Relaxed structures: CuGaO2

Hydrostatic pressure was applied to CuGaO2. The atoms and the lattice relaxed at each pressure.

CuGaO2 (R-3m), at 5 GPa, relaxed in LDA (GPAW):
{"group": "R-3m", "cell": {"a": 2.926, "c": 17.006}, "sites": [["Cu", "3a", 0, 0, 0], ["Ga", "3b", 0, 0, 0.5], ["O", "6c", 0, 0, 0.1066]]}

CuGaO2 (R-3m), at 10 GPa, relaxed in LDA (GPAW):
{"group": "R-3m", "cell": {"a": 2.895, "c": 16.965}, "sites": [["Cu", "3a", 0, 0, 0], ["Ga", "3b", 0, 0, 0.5], ["O", "6c", 0, 0, 0.1062]]}

CuGaO2 (R-3m), at 15 GPa, relaxed in PBEsol (VASP):
{"group": "R-3m", "cell": {"a": 2.871, "c": 16.972}, "sites": [["Cu", "3a", 0, 0, 0], ["Ga", "3b", 0, 0, 0.5], ["O", "6c", 0, 0, 0.1066]]}

CuGaO2 (R-3m), at 15 GPa, relaxed in LDA (GPAW):
{"group": "R-3m", "cell": {"a": 2.868, "c": 16.929}, "sites": [["Cu", "3a", 0, 0, 0], ["Ga", "3b", 0, 0, 0.5], ["O", "6c", 0, 0, 0.1059]]}

CuGaO2 (R-3m), at 20 GPa, relaxed in PBEsol (VASP):
{"group": "R-3m", "cell": {"a": 2.843, "c": 16.929}, "sites": [["Cu", "3a", 0, 0, 0], ["Ga", "3b", 0, 0, 0.5], ["O", "6c", 0, 0, 0.1064]]}

CuGaO2 (R-3m), at 20 GPa, relaxed in LDA (GPAW):
{"group": "R-3m", "cell": {"a": 2.842, "c": 16.897}, "sites": [["Cu", "3a", 0, 0, 0], ["Ga", "3b", 0, 0, 0.5], ["O", "6c", 0, 0, 0.1056]]}
